Relaxed structures: Eu2Zn2SiGe

In Eu2Zn2SiGe, every Eu atom was replaced by Sc, Sr or La. Each began in the structure of Eu2Zn2SiGe, and the atoms and the lattice relaxed within its symmetry.

Eu2Zn2SiGe (P-6m2), spin-polarized, relaxed in PBEsol (VASP):
{"group": "P-6m2", "cell": {"a": 4.231, "c": 8.146}, "sites": [["Eu", "2g", 0, 0, 0.2479], ["Ge", "1f", "2/3", "1/3", 0.5], ["Si", "1c", "1/3", "2/3", 0], ["Zn", "1d", "1/3", "2/3", 0.5], ["Zn", "1e", "2/3", "1/3", 0]]}

Eu2Zn2SiGe (P-6m2), spin-polarized, relaxed in r2SCAN (VASP):
{"group": "P-6m2", "cell": {"a": 4.239, "c": 8.576}, "sites": [["Eu", "2g", 0, 0, 0.2481], ["Ge", "1f", "2/3", "1/3", 0.5], ["Si", "1c", "1/3", "2/3", 0], ["Zn", "1d", "1/3", "2/3", 0.5], ["Zn", "1e", "2/3", "1/3", 0]]}

Eu2Zn2SiGe (P-6m2), spin-polarized, relaxed in mBEEF (VASP):
{"group": "P-6m2", "cell": {"a": 4.224, "c": 8.71}, "sites": [["Eu", "2g", 0, 0, 0.2471], ["Ge", "1f", "2/3", "1/3", 0.5], ["Si", "1c", "1/3", "2/3", 0], ["Zn", "1d", "1/3", "2/3", 0.5], ["Zn", "1e", "2/3", "1/3", 0]]}

La2Zn2SiGe (P-6m2), relaxed in r2SCAN (VASP):
{"group": "P-6m2", "cell": {"a": 4.23, "c": 8.84}, "sites": [["Ge", "1f", "2/3", "1/3", 0.5], ["La", "2g", 0, 0, 0.2482], ["Si", "1c", "1/3", "2/3", 0], ["Zn", "1d", "1/3", "2/3", 0.5], ["Zn", "1e", "2/3", "1/3", 0]]}

La2Zn2SiGe (P-6m2), relaxed in mBEEF (VASP):
{"group": "P-6m2", "cell": {"a": 4.217, "c": 8.818}, "sites": [["Ge", "1f", "2/3", "1/3", 0.5], ["La", "2g", 0, 0, 0.2484], ["Si", "1c", "1/3", "2/3", 0], ["Zn", "1d", "1/3", "2/3", 0.5], ["Zn", "1e", "2/3", "1/3", 0]]}

Sc2Zn2SiGe (P-6m2), held on the lattice of Eu2Zn2SiGe, relaxed in PBEsol (VASP):
{"group": "P-6m2", "cell": {"a": 4.23, "c": 8.146}, "sites": [["Ge", "1f", "2/3", "1/3", 0.5], ["Sc", "2g", 0, 0, 0.2441], ["Si", "1c", "1/3", "2/3", 0], ["Zn", "1d", "1/3", "2/3", 0.5], ["Zn", "1e", "2/3", "1/3", 0]]}
